Relaxed structures: HgTe

In HgTe, every Hg atom was replaced by Mg, Zn or Cd. Each began in the structure of HgTe, and the atoms and the lattice relaxed within its symmetry.

HgTe (P63/mmc), unstable to distortion according to a learned potential, relaxed in LDA (VASP):
{"group": "P6_3/mmc", "cell": {"a": 4.836, "c": 6.435}, "sites": [["Hg", "2d", "1/3", "2/3", 0.75], ["Te", "2c", "1/3", "2/3", 0.25]]}

MgTe (P63/mmc), unstable to distortion according to a learned potential, relaxed in LDA (VASP):
{"group": "P6_3/mmc", "cell": {"a": 4.817, "c": 6.072}, "sites": [["Mg", "2d", "1/3", "2/3", 0.75], ["Te", "2c", "1/3", "2/3", 0.25]]}

ZnTe (P63/mmc), unstable to distortion according to a learned potential, relaxed in LDA (VASP):
{"group": "P6_3/mmc", "cell": {"a": 4.432, "c": 6.401}, "sites": [["Te", "2c", "1/3", "2/3", 0.25], ["Zn", "2d", "1/3", "2/3", 0.75]]}

CdTe (P63/mmc), unstable to distortion according to a learned potential, relaxed in LDA (VASP):
{"group": "P6_3/mmc", "cell": {"a": 4.818, "c": 6.344}, "sites": [["Cd", "2d", "1/3", "2/3", 0.75], ["Te", "2c", "1/3", "2/3", 0.25]]}

CdTe (P63/mmc), held on the lattice of HgTe, relaxed in LDA (VASP):
{"group": "P6_3/mmc", "cell": {"a": 4.836, "c": 6.435}, "sites": [["Cd", "2d", "1/3", "2/3", 0.75], ["Te", "2c", "1/3", "2/3", 0.25]]}
